Y2MnSeS3 (R-3m)

This crystal was derived from Y2MnS4 (Fd-3m) by replacing 25% of the S by Se in an ordered pattern.

How was it computed?
VASP relaxed the cell in PBEsol, with PBE PAW potentials (S, Mn_pv, Se, Y_sv), a 500 eV cutoff, Gaussian smearing of 0.1 eV. That geometry also served for r2SCAN (VASP). A copy was also relaxed with the machine-learned potential PET-OMat-S.

Computing times, on virtual CPUs of a shared Intel Xeon server
Method | k-points | One run
PBEsol (VASP) | 5×5×5 | not given
r2SCAN (VASP) | 5×5×5 | not given
HSE06 (VASP) | 3×3×3 | not given
PET-OMat-S | n/a | under 1 s on 1 CPU
PBEsol+DMFT (w2dynamics) | 6×6×6 | 22 min on 8 CPUs
One run is the wall time to compute the 14-atom cell from scratch, at fixed geometry with those k-points, plus any analysis of its bands, orbitals and charges, which differs between methods. DMFT's k-points and times are for primitive cells, which can have fewer atoms, and one run covers its bands and all the iterations of its loop.

The formation energy's elemental references include the S8 molecule and antiferromagnetic fcc Mn. The spins were started parallel, and another order may lie lower.

Where are the atoms?
data_Y2MnSeS3
_symmetry_space_group_name_H-M 'R-3m'
_symmetry_Int_Tables_number 166
_cell_length_a 7.788
_cell_length_b 7.788
_cell_length_c 19.226
_cell_angle_alpha 90
_cell_angle_beta 90
_cell_angle_gamma 120
loop_
_atom_site_label
_atom_site_fract_x
_atom_site_fract_y
_atom_site_fract_z
S1 0.1718 0.3437 0.0815
Se1 0 0 0.2456
Mn1 0 0 0.1145
Y1 0 0.5 0
Y2 0 0 0.5

Mn has 3 S at 2.40 and 1 Se at 2.52 Å.

What does the calculation predict?
Property | Method and value
Band gap (eV) | r2SCAN gives 1.13
Formation energy (eV/atom) | PET-OMat-S gives −1.620
Spin moment per atom (μB) | PBEsol gives 0.71, r2SCAN gives 0.71
Volume per atom (Å³) | PBEsol gives 24.04, PET-OMat-S gives 25.14
Bulk modulus (GPa) | PET-OMat-S gives 61

Dynamical mean-field theory (PBEsol+DMFT in w2dynamics; U = 6 eV and J = 0.76 eV on Mn d; a static U of 3 eV on S p and 3 eV on Se p) describes the paramagnet at 600 K. Such results depend on U and J, and a gap is typically 0.6 eV off. The paramagnet is an insulator, whose states are 28% Mn d just below the gap and 2% just above. It has a gap of about 1.7 eV and unscreened d moments of up to 4.8 μB.

What is known of its stability?
At 0 K, PET-OMat-S finds no imaginary vibration at the zone centre. Its PBEsol energy of mixing from Y2MnS4 and Y2MnSe4 in the Fd-3m structure is +3 meV/atom.